Relaxed structures: VNi2

In VNi2, a fraction x of the Ni atoms was replaced by Co. Every composition used one cell of 6 atoms with 4 of these sites, and the atoms and the lattice relaxed.

VNi2 (C2/m), relaxed in r2SCAN (VASP):
{"group": "C2/m", "cell": {"a": 4.329, "b": 7.543, "c": 2.509, "beta": 125.39}, "sites": [["Ni", "4g", 0, 0.3318, 0], ["V", "2a", 0, 0, 0]]}

VNi2 (C2/m), relaxed in PBEsol (VASP):
{"group": "C2/m", "cell": {"a": 4.314, "b": 7.504, "c": 2.498, "beta": 125.36}, "sites": [["Ni", "4g", 0, 0.3321, 0], ["V", "2a", 0, 0, 0]]}

VNi2 (C2/m), relaxed in SG4 (VASP):
{"group": "C2/m", "cell": {"a": 4.319, "b": 7.517, "c": 2.502, "beta": 125.39}, "sites": [["Ni", "4g", 0, 0.3321, 0], ["V", "2a", 0, 0, 0]]}

V2CoNi3 (C2), relaxed in PBEsol (VASP):
{"group": "C2", "cell": {"a": 4.283, "b": 7.543, "c": 4.282, "beta": 108.29}, "sites": [["Co", "2b", 0, 0.8351, 0.5], ["Ni", "2a", 0, 0.3308, 0], ["Ni", "2a", 0, 0.6671, 0], ["Ni", "2b", 0, 0.1699, 0.5], ["V", "2a", 0, 0.9967, 0], ["V", "2b", 0, 0.5005, 0.5]]}

VCoNi (Imm2), relaxed in r2SCAN (VASP) (doubtful):
{"group": "Imm2", "cell": {"a": 2.613, "b": 3.312, "c": 7.684}, "sites": [["Co", "2a", 0, 0, 0.3373], ["Ni", "2a", 0, 0, 0.6675], ["V", "2a", 0, 0, 0.9952]]}

VCoNi (Imm2), relaxed in PBEsol (VASP):
{"group": "Imm2", "cell": {"a": 2.512, "b": 3.441, "c": 7.566}, "sites": [["Co", "2b", 0, 0.5, 0.6664], ["Ni", "2b", 0, 0.5, 0.3306], ["V", "2b", 0, 0.5, 0.003]]}

VCoNi (started in Imm2), relaxed in SG4 (VASP):
{"group": "C2", "cell": {"a": 4.262, "b": 7.581, "c": 2.519, "beta": 126.22}, "sites": [["Co", "2b", 0, 0.3337, 0.5], ["Ni", "2b", 0, 0.6694, 0.5], ["V", "2b", 0, 0.9969, 0.5]]}

VCo2 (C2/m), spin-polarized, relaxed in r2SCAN (VASP) (doubtful):
{"group": "C2/m", "cell": {"a": 4.405, "b": 7.576, "c": 2.502, "beta": 124.6}, "sites": [["Co", "4g", 0, 0.3292, 0], ["V", "2a", 0, 0, 0]]}

VCo2 (started in C2/m), spin-polarized, relaxed in PBEsol (VASP):
{"group": "Immm", "cell": {"a": 2.494, "b": 3.459, "c": 7.552}, "sites": [["Co", "4i", 0, 0, 0.3298], ["V", "2a", 0, 0, 0]]}
